Relaxed structures: TaNbW2

Films of TaNbW2 with (110) faces were cut to different thicknesses. Each has the bulk's composition, and bare surfaces. The in-plane lattice was held at the bulk's, and all atoms relaxed.

TaNbW2 (P4/mmm), relaxed in r2SCAN:
{"group": "P4/mmm", "cell": {"a": 3.226, "c": 6.453}, "sites": [["Nb", "1b", 0, 0, 0.5], ["Ta", "1a", 0, 0, 0], ["W", "2h", 0.5, 0.5, 0.2503]]}

TaNbW2 (P4/mmm), relaxed in PBEsol:
{"group": "P4/mmm", "cell": {"a": 3.208, "c": 6.406}, "sites": [["Nb", "1b", 0, 0, 0.5], ["Ta", "1a", 0, 0, 0], ["W", "2h", 0.5, 0.5, 0.2505]]}

TaNbW2 (P4/mmm), relaxed in r2SCAN+SOC:
{"group": "P4/mmm", "cell": {"a": 3.228, "c": 6.451}, "sites": [["Nb", "1b", 0, 0, 0.5], ["Ta", "1a", 0, 0, 0], ["W", "2h", 0.5, 0.5, 0.2504]]}

The (110) surface of TaNbW2 (P4/mmm), 4.5 Å film, relaxed in r2SCAN:
8
Lattice="6.4531 0 0 0 4.5624 0 0 0 15.2689" pbc="T T F"
Ta 0 2.281 6.549
Nb 3.227 2.281 6.516
W 1.613 0 6.616
W 4.84 0 6.616
Ta 0 0 8.72
W 1.613 2.281 8.653
W 4.84 2.281 8.653
Nb 3.227 0 8.753

The (110) surface of TaNbW2 (P4/mmm), 4.5 Å film, relaxed in PBEsol:
8
Lattice="6.4055 0 0 0 4.5371 0 0 0 15.2689" pbc="T T F"
Ta 0 2.269 6.541
Nb 3.203 2.269 6.521
W 1.602 0 6.632
W 4.804 0 6.632
W 1.602 2.269 8.637
W 4.804 2.269 8.637
Ta 0 0 8.727
Nb 3.203 0 8.748

The (110) surface of TaNbW2 (P4/mmm), 4.5 Å film, relaxed in r2SCAN+SOC:
8
Lattice="6.4509 0 0 0 4.5644 0 0 0 15.2689" pbc="T T F"
Ta 0 2.282 6.548
Nb 3.225 2.282 6.508
W 1.614 0 6.619
W 4.837 0 6.619
Ta 0 0 8.72
W 1.614 2.282 8.65
W 4.837 2.282 8.65
Nb 3.225 0 8.761

The (110) surface of TaNbW2 (P4/mmm), 6.8 Å film, relaxed in r2SCAN:
12
Lattice="6.4531 0 0 0 4.5624 0 0 0 17.5379" pbc="T T F"
W 1.612 0 6.547
W 4.841 0 6.547
Ta 0 2.281 6.522
Nb 3.227 2.281 6.483
Ta 0 0 8.769
Nb 3.227 0 8.769
W 1.617 2.281 8.769
W 4.836 2.281 8.769
W 1.612 0 10.991
W 4.841 0 10.991
Ta 0 2.281 11.016
Nb 3.227 2.281 11.055

The (110) surface of TaNbW2 (P4/mmm), 6.8 Å film, relaxed in PBEsol:
12
Lattice="6.4055 0 0 0 4.5371 0 0 0 17.5379" pbc="T T F"
Ta 0 2.269 6.529
Nb 3.203 2.269 6.499
W 1.601 0 6.564
W 4.804 0 6.564
Ta 0 0 8.769
Nb 3.203 0 8.769
W 1.606 2.269 8.769
W 4.799 2.269 8.769
W 1.601 0 10.974
W 4.804 0 10.974
Ta 0 2.269 11.009
Nb 3.203 2.269 11.039

The (110) surface of TaNbW2 (P4/mmm), 6.8 Å film, relaxed in r2SCAN+SOC:
12
Lattice="6.4509 0 0 0 4.5644 0 0 0 17.5379" pbc="T T F"
Ta 0 2.282 6.527
Nb 3.225 2.282 6.482
W 1.612 0 6.551
W 4.839 0 6.551
Ta 0 0 8.769
Nb 3.225 0 8.769
W 1.617 2.282 8.769
W 4.834 2.282 8.769
W 1.612 0 10.987
W 4.839 0 10.987
Ta 0 2.282 11.011
Nb 3.225 2.282 11.055

The (110) surface of TaNbW2 (P4/mmm), 9.1 Å film, relaxed in r2SCAN:
16
Lattice="6.4531 0 0 0 4.5624 0 0 0 19.8068" pbc="T T F"
Ta 0 2.281 6.531
Nb 3.227 2.281 6.489
W 1.61 0 6.56
W 4.843 0 6.56
W 1.618 2.281 8.746
W 4.835 2.281 8.746
Ta 0 0 8.764
Nb 3.227 0 8.755
Ta 0 2.281 11.043
W 1.618 0 11.06
W 4.835 0 11.06
Nb 3.227 2.281 11.052
W 1.61 2.281 13.246
W 4.843 2.281 13.246
Ta 0 0 13.276
Nb 3.227 0 13.318

The (110) surface of TaNbW2 (P4/mmm), 9.1 Å film, relaxed in PBEsol:
16
Lattice="6.4055 0 0 0 4.5371 0 0 0 19.8068" pbc="T T F"
Ta 0 2.269 6.545
Nb 3.203 2.269 6.512
W 1.6 0 6.582
W 4.805 0 6.582
Ta 0 0 8.77
Nb 3.203 0 8.762
W 1.607 2.269 8.754
W 4.798 2.269 8.754
Ta 0 2.269 11.036
Nb 3.203 2.269 11.045
W 1.607 0 11.053
W 4.798 0 11.053
W 1.6 2.269 13.225
W 4.805 2.269 13.225
Ta 0 0 13.262
Nb 3.203 0 13.295

The (110) surface of TaNbW2 (P4/mmm), 9.1 Å film, relaxed in r2SCAN+SOC:
16
Lattice="6.4509 0 0 0 4.5644 0 0 0 19.8068" pbc="T T F"
Ta 0 2.282 6.535
Nb 3.225 2.282 6.488
W 1.609 0 6.564
W 4.841 0 6.564
W 1.618 2.282 8.748
W 4.833 2.282 8.748
Ta 0 0 8.767
Nb 3.225 0 8.757
Ta 0 2.282 11.04
Nb 3.225 2.282 11.05
W 1.618 0 11.059
W 4.833 0 11.059
W 1.609 2.282 13.243
W 4.841 2.282 13.243
Ta 0 0 13.272
Nb 3.225 0 13.318

The (110) surface of TaNbW2 (P4/mmm), 11.3 Å film, relaxed in r2SCAN:
20
Lattice="6.4531 0 0 0 4.5624 0 0 0 22.0757" pbc="T T F"
W 1.608 0 6.548
W 4.845 0 6.548
Ta 0 2.281 6.528
Nb 3.227 2.281 6.476
Nb 3.227 0 8.746
W 1.619 2.281 8.739
W 4.834 2.281 8.739
Ta 0 0 8.761
W 1.618 0 11.038
W 4.835 0 11.038
Ta 0 2.281 11.038
Nb 3.227 2.281 11.038
Ta 0 0 13.315
Nb 3.227 0 13.33
W 1.619 2.281 13.336
W 4.834 2.281 13.336
W 1.608 0 15.528
W 4.845 0 15.528
Ta 0 2.281 15.548
Nb 3.227 2.281 15.599

The (110) surface of TaNbW2 (P4/mmm), 11.3 Å film, relaxed in PBEsol:
20
Lattice="6.4055 0 0 0 4.5371 0 0 0 22.0757" pbc="T T F"
Nb 3.203 2.269 6.512
W 1.599 0 6.578
W 4.806 0 6.578
Ta 0 2.269 6.551
Ta 0 0 8.775
Nb 3.203 0 8.761
W 1.607 2.269 8.755
W 4.798 2.269 8.755
W 1.607 0 11.038
W 4.798 0 11.038
Ta 0 2.269 11.038
Nb 3.203 2.269 11.038
Ta 0 0 13.301
Nb 3.203 0 13.315
W 1.607 2.269 13.321
W 4.798 2.269 13.321
W 1.599 0 15.497
W 4.806 0 15.497
Ta 0 2.269 15.525
Nb 3.203 2.269 15.563

The (110) surface of TaNbW2 (P4/mmm), 11.3 Å film, relaxed in r2SCAN+SOC:
20
Lattice="6.4509 0 0 0 4.5644 0 0 0 22.0757" pbc="T T F"
Ta 0 2.282 6.532
Nb 3.225 2.282 6.476
W 1.608 0 6.553
W 4.843 0 6.553
Nb 3.225 0 8.749
W 1.619 2.282 8.742
W 4.832 2.282 8.742
Ta 0 0 8.764
W 1.618 0 11.038
W 4.833 0 11.038
Ta 0 2.282 11.038
Nb 3.225 2.282 11.038
Ta 0 0 13.311
Nb 3.225 0 13.327
W 1.619 2.282 13.333
W 4.832 2.282 13.333
W 1.608 0 15.523
W 4.843 0 15.523
Ta 0 2.282 15.544
Nb 3.225 2.282 15.599
